Relaxed structures: AuBiNF

In AuBiNF, every Au atom was replaced by Cu, Ag or In. Each began in the structure of AuBiNF, and the atoms and the lattice relaxed within its symmetry.

AuBiNF (P3m1), unstable to distortion according to a learned potential, relaxed in PBE+D3(BJ) (VASP):
{"group": "P3m1", "cell": {"a": 3.538, "c": 6.906}, "sites": [["Au", "1a", 0, 0, 0.4562], ["Bi", "1c", "2/3", "1/3", 0.0647], ["F", "1a", 0, 0, 0.8344], ["N", "1c", "2/3", "1/3", 0.3998]]}

InBiNF (P3m1), held on the lattice of AuBiNF, relaxed in PBE+D3(BJ) (VASP):
{"group": "P3m1", "cell": {"a": 3.538, "c": 6.906}, "sites": [["Bi", "1c", "2/3", "1/3", 0.0724], ["F", "1a", 0, 0, 0.7894], ["In", "1a", 0, 0, 0.4891], ["N", "1c", "2/3", "1/3", 0.4042]]}
